Relaxed structures: GaAl3N4

Biaxial strain was applied to GaAl3N4 in the (001) plane. Positive strain is tensile. Indices refer to the conventional cell of the ordered crystal (Pm). On the hexagonal axes of the simpler crystal in which Al and Ga aren't told apart, (001) is of the type {10-10}. The atoms and the rest of the lattice relaxed, so that the only stress is the imposed one.

GaAl3N4 (Pm), +0.75% biaxial strain in the (001) plane, relaxed in PBEsol (VASP):
{"group": "Pm", "cell": {"a": 5.081, "b": 3.153, "c": 5.392, "beta": 90.03}, "sites": [["Al", "1a", 0.4993, 0, 0.6677], ["Al", "1a", 0.9999, 0, 0.3345], ["Al", "1b", 0.0001, 0.5, 0.8313], ["Ga", "1b", 0.4984, 0.5, 0.1667], ["N", "1a", 0.1225, 0, 0.6683], ["N", "1a", 0.6252, 0, 0.3389], ["N", "1b", 0.1113, 0.5, 0.1675], ["N", "1b", 0.6232, 0.5, 0.8251]]}

GaAl3N4 (Pm), +1.5% biaxial strain in the (001) plane, relaxed in PBEsol (VASP):
{"group": "Pm", "cell": {"a": 5.119, "b": 3.177, "c": 5.367, "beta": 90.02}, "sites": [["Al", "1a", 0.4989, 0, 0.6679], ["Al", "1a", 0.9994, 0, 0.3342], ["Al", "1b", 0.9996, 0.5, 0.831], ["Ga", "1b", 0.4978, 0.5, 0.1672], ["N", "1a", 0.1231, 0, 0.6694], ["N", "1a", 0.6257, 0, 0.3377], ["N", "1b", 0.1117, 0.5, 0.1687], ["N", "1b", 0.6236, 0.5, 0.8239]]}

GaAl3N4 (Pm), +2.25% biaxial strain in the (001) plane, relaxed in PBEsol (VASP):
{"group": "Pm", "cell": {"a": 5.157, "b": 3.2, "c": 5.343, "beta": 90.01}, "sites": [["Al", "1a", 0.4986, 0, 0.6682], ["Al", "1a", 0.9989, 0, 0.3339], ["Al", "1b", 0.9992, 0.5, 0.8307], ["Ga", "1b", 0.4974, 0.5, 0.1676], ["N", "1a", 0.1235, 0, 0.6705], ["N", "1a", 0.6262, 0, 0.3366], ["N", "1b", 0.1121, 0.5, 0.1699], ["N", "1b", 0.624, 0.5, 0.8227]]}

GaAl3N4 (Pm), +2.25% biaxial strain in the (001) plane, other dimensions held, relaxed in PBEsol (VASP):
{"group": "Pm", "cell": {"a": 5.157, "b": 3.2, "c": 5.417, "beta": 90.04}, "sites": [["Al", "1a", 0.499, 0, 0.6678], ["Al", "1a", 0.9994, 0, 0.3342], ["Al", "1b", 0.9997, 0.5, 0.8312], ["Ga", "1b", 0.4981, 0.5, 0.1671], ["N", "1a", 0.1229, 0, 0.6691], ["N", "1a", 0.6256, 0, 0.338], ["N", "1b", 0.1117, 0.5, 0.1685], ["N", "1b", 0.6235, 0.5, 0.8242]]}
